Relaxed structures: Ca2PtPd

In Ca2PtPd, every Pt atom was replaced by Ni or Au. Each began in the structure of Ca2PtPd, and the atoms and the lattice relaxed within its symmetry.

Ca2PtPd (Fm-3m), relaxed in TPSS (VASP):
{"group": "Fm-3m", "cell": {"a": 6.964}, "sites": [["Ca", "8c", 0.25, 0.25, 0.25], ["Pd", "4a", 0, 0, 0], ["Pt", "4b", 0, 0, 0.5]]}

Ca2PtPd (Fm-3m), relaxed in HSEsol (our DFT code):
{"group": "Fm-3m", "cell": {"a": 6.916}, "sites": [["Ca", "8c", 0.25, 0.25, 0.25], ["Pd", "4a", 0, 0, 0], ["Pt", "4b", 0, 0, 0.5]]}

Ca2NiPd (Fm-3m), relaxed in PBEsol (our DFT code):
{"group": "Fm-3m", "cell": {"a": 6.838}, "sites": [["Ca", "8c", 0.25, 0.25, 0.25], ["Ni", "4b", 0, 0, 0.5], ["Pd", "4a", 0, 0, 0]]}

Ca2NiPd (Fm-3m), relaxed in LDA (GPAW):
{"group": "Fm-3m", "cell": {"a": 6.74}, "sites": [["Ca", "8c", 0.25, 0.25, 0.25], ["Ni", "4b", 0, 0, 0.5], ["Pd", "4a", 0, 0, 0]]}

Ca2NiPd (Fm-3m), relaxed in TPSS (VASP):
{"group": "Fm-3m", "cell": {"a": 6.911}, "sites": [["Ca", "8c", 0.25, 0.25, 0.25], ["Ni", "4b", 0, 0, 0.5], ["Pd", "4a", 0, 0, 0]]}

Ca2NiPd (Fm-3m), relaxed in HSE06 (our DFT code):
{"group": "Fm-3m", "cell": {"a": 6.975}, "sites": [["Ca", "8c", 0.25, 0.25, 0.25], ["Ni", "4b", 0, 0, 0.5], ["Pd", "4a", 0, 0, 0]]}

Ca2NiPd (Fm-3m), relaxed in HSEsol (our DFT code):
{"group": "Fm-3m", "cell": {"a": 6.873}, "sites": [["Ca", "8c", 0.25, 0.25, 0.25], ["Ni", "4b", 0, 0, 0.5], ["Pd", "4a", 0, 0, 0]]}

Ca2AuPd (Fm-3m), relaxed in HSEsol (our DFT code):
{"group": "Fm-3m", "cell": {"a": 7.1}, "sites": [["Au", "4b", 0, 0, 0.5], ["Ca", "8c", 0.25, 0.25, 0.25], ["Pd", "4a", 0, 0, 0]]}

Ca2NiPd (Fm-3m), held on the lattice of Ca2PtPd, spin-polarized, relaxed in r2SCAN (our DFT code):
{"group": "Fm-3m", "cell": {"a": 6.954}, "sites": [["Ca", "8c", 0.25, 0.25, 0.25], ["Ni", "4b", 0, 0, 0.5], ["Pd", "4a", 0, 0, 0]]}

Ca2NiPd (Fm-3m), held on the lattice of Ca2PtPd, spin-polarized, relaxed in PBEsol (our DFT code):
{"group": "Fm-3m", "cell": {"a": 6.885}, "sites": [["Ca", "8c", 0.25, 0.25, 0.25], ["Ni", "4b", 0, 0, 0.5], ["Pd", "4a", 0, 0, 0]]}

Ca2NiPd (Fm-3m), held on the lattice of Ca2PtPd, spin-polarized, relaxed in TPSS (VASP):
{"group": "Fm-3m", "cell": {"a": 6.964}, "sites": [["Ca", "8c", 0.25, 0.25, 0.25], ["Ni", "4b", 0, 0, 0.5], ["Pd", "4a", 0, 0, 0]]}

Ca2NiPd (Fm-3m), held on the lattice of Ca2PtPd, spin-polarized, relaxed in HSE06 (our DFT code):
{"group": "Fm-3m", "cell": {"a": 7.009}, "sites": [["Ca", "8c", 0.25, 0.25, 0.25], ["Ni", "4b", 0, 0, 0.5], ["Pd", "4a", 0, 0, 0]]}

Ca2NiPd (Fm-3m), held on the lattice of Ca2PtPd, spin-polarized, relaxed in HSEsol (our DFT code):
{"group": "Fm-3m", "cell": {"a": 6.916}, "sites": [["Ca", "8c", 0.25, 0.25, 0.25], ["Ni", "4b", 0, 0, 0.5], ["Pd", "4a", 0, 0, 0]]}
